Crystal record: MoCuAl4 (I4/mmm)

This crystal was modelled from TiCuAl4 (I422; itself made from Al2Cu by substitution) by replacing Ti by Mo.

How was it computed?
Structure relaxed by r2SCAN in our DFT code. Relaxed separately: PBEsol (our DFT code).

Computing times, on virtual CPUs of a shared AMD EPYC server
Method | k-points | One run
r2SCAN (our DFT code) | 9×9×9 | 38 s on 1 CPU
PBEsol (our DFT code) | 9×9×9 | 22 s on 1 CPU
OFR2 (VASP) | 9×9×9 | not given
SCAN (GPAW) | 9×9×9 | not given
HSE06 (our DFT code) | 7×7×7 | 70 s on 4 CPUs
PBEsol+DMFT (w2dynamics) | 10×10×10 | not given
One run is the wall time to compute the 6-atom cell from scratch, at fixed geometry with those k-points, plus any analysis of its bands, orbitals and charges, which differs between methods. DMFT's k-points and times are for primitive cells, which can have fewer atoms, and one run covers its bands and all the iterations of its loop.

The plasma energy is the unscreened one, from the bands' slopes on the Fermi surface, which was sampled on a fine grid of its own, and not on the k-mesh. It is not the plasmon's energy, which is shifted by transitions between bands. Among metals that have been measured, Drude fits to optical data mostly come within 10% of such values for simple and noble metals. They are up to about 40% lower for transition metals and their compounds, and lower still for strongly correlated ones. The mean over directions is a root mean square. The resistivity is only the part that phonons cause in a perfect, ordered crystal, by the Boltzmann equation with harmonic phonons and no thermal expansion. In tests, half of 74 compounds measured 1.1 to 2 times r2SCAN's value, or 1.2 to 2.1 times PBEsol's, in part from their defects. A quarter measured more, carbides often several times as much, and a few about a third less than was computed. The mean over directions is the inverse of the mean conductivity, and is near a polycrystal's value.

Where are the atoms?
Tetragonal, I4/mmm (No. 139), with a = 6.172 Å, c = 5.512 Å
Al 8f (1/4, 1/4, 1/4)
Mo 2b (0, 0, 1/2)
Cu 2a (0, 0, 0)

What is known of its stability?
At 0 K, r2SCAN finds no imaginary vibration in a supercell of 48 atoms.

What does the calculation predict?
Formation energy (eV/atom): r2SCAN gives −0.226, PBEsol gives −0.184
Volume per atom (Å³): r2SCAN gives 17.50, PBEsol gives 17.34
Resistivity from phonons at 300 K (mean over directions), in μΩ cm: r2SCAN gives 10.7, PBEsol gives 10.7
Drude plasma energy (mean over directions), in eV: r2SCAN gives 4.38, PBEsol gives 4.28

It has no band gap in r2SCAN, and the states at the Fermi level are mainly Al p and Mo d. It has none in HSE06 either. The force field EAM disagrees on the volume per atom, giving 20.02 Å³. Dynamical mean-field theory (PBEsol+DMFT in w2dynamics; U = 3.2 eV and J = 0.53 eV on Mo d) describes the paramagnet at 600 K. Such results depend on U and J. The paramagnet is a Fermi liquid. It has a mass enhancement of 1.0 and no large unscreened d moment.